Relaxed structures: Co4Ni5Cu

In Co4Ni5Cu, a fraction x of the Ni atoms was replaced by Pt. Every composition used one cell of 10 atoms with 5 of these sites, and the atoms and the lattice relaxed.

Co4Ni5Cu (Cm), spin-polarized, relaxed in r2SCAN:
{"group": "Cm", "cell": {"a": 15.201, "b": 2.468, "c": 5.901, "beta": 104.93}, "sites": [["Co", "2a", 0.0829, 0, 0.594], ["Co", "2a", 0.1161, 0, 0.0112], ["Co", "2a", 0.2176, 0.5, 0.8169], ["Co", "2a", 0.2823, 0, 0.1754], ["Cu", "2a", 0.1833, 0.5, 0.3836], ["Ni", "2a", 0.0176, 0.5, 0.2204], ["Ni", "2a", 0.3181, 0, 0.6171], ["Ni", "2a", 0.3835, 0.5, 0.9838], ["Ni", "2a", 0.416, 0.5, 0.4137], ["Ni", "2a", 0.4826, 0, 0.7839]]}

Co4Ni3Pt2Cu (Cm), spin-polarized, relaxed in r2SCAN:
{"group": "Cm", "cell": {"a": 15.611, "b": 2.607, "c": 6.038, "beta": 104.77}, "sites": [["Co", "2a", 0.2184, 0.5, 0.8315], ["Co", "2a", 0.2858, 0, 0.1765], ["Co", "2a", 0.3812, 0.5, 0.9933], ["Co", "2a", 0.4148, 0.5, 0.3973], ["Cu", "2a", 0.3171, 0, 0.6239], ["Ni", "2a", 0.0133, 0.5, 0.2197], ["Ni", "2a", 0.0844, 0, 0.585], ["Ni", "2a", 0.119, 0, 0.0118], ["Pt", "2a", 0.1833, 0.5, 0.3819], ["Pt", "2a", 0.4828, 0, 0.7791]]}

Co4Ni2Pt3Cu (Cm), spin-polarized, relaxed in r2SCAN:
{"group": "Cm", "cell": {"a": 15.833, "b": 2.652, "c": 6.069, "beta": 103.93}, "sites": [["Co", "2a", 0.2187, 0.5, 0.8328], ["Co", "2a", 0.284, 0, 0.1696], ["Co", "2a", 0.3789, 0.5, 0.9867], ["Co", "2a", 0.4056, 0.5, 0.3969], ["Cu", "2a", 0.3171, 0, 0.6296], ["Ni", "2a", 0.0912, 0, 0.5977], ["Ni", "2a", 0.1202, 0, 0.0118], ["Pt", "2a", 0.0129, 0.5, 0.2249], ["Pt", "2a", 0.1892, 0.5, 0.386], ["Pt", "2a", 0.4823, 0, 0.764]]}

Co4NiPt4Cu (Cm), spin-polarized, relaxed in r2SCAN:
{"group": "Cm", "cell": {"a": 15.991, "b": 2.675, "c": 6.239, "beta": 104.16}, "sites": [["Co", "2a", 0.2218, 0.5, 0.8429], ["Co", "2a", 0.2864, 0, 0.1702], ["Co", "2a", 0.3783, 0.5, 0.9863], ["Co", "2a", 0.4067, 0.5, 0.3954], ["Cu", "2a", 0.3146, 0, 0.6296], ["Ni", "2a", 0.1213, 0, 0.0185], ["Pt", "2a", 0.0114, 0.5, 0.2131], ["Pt", "2a", 0.092, 0, 0.6007], ["Pt", "2a", 0.1929, 0.5, 0.3755], ["Pt", "2a", 0.4747, 0, 0.7677]]}

Co4Pt5Cu (Cm), spin-polarized, relaxed in r2SCAN:
{"group": "Cm", "cell": {"a": 16.225, "b": 2.702, "c": 6.289, "beta": 103.06}, "sites": [["Co", "2a", 0.2229, 0.5, 0.8318], ["Co", "2a", 0.2881, 0, 0.1647], ["Co", "2a", 0.3779, 0.5, 0.9852], ["Co", "2a", 0.4025, 0.5, 0.3987], ["Cu", "2a", 0.3178, 0, 0.6395], ["Pt", "2a", 0.0042, 0.5, 0.2131], ["Pt", "2a", 0.0894, 0, 0.5855], ["Pt", "2a", 0.122, 0, 0.0245], ["Pt", "2a", 0.2013, 0.5, 0.3955], ["Pt", "2a", 0.474, 0, 0.7615]]}
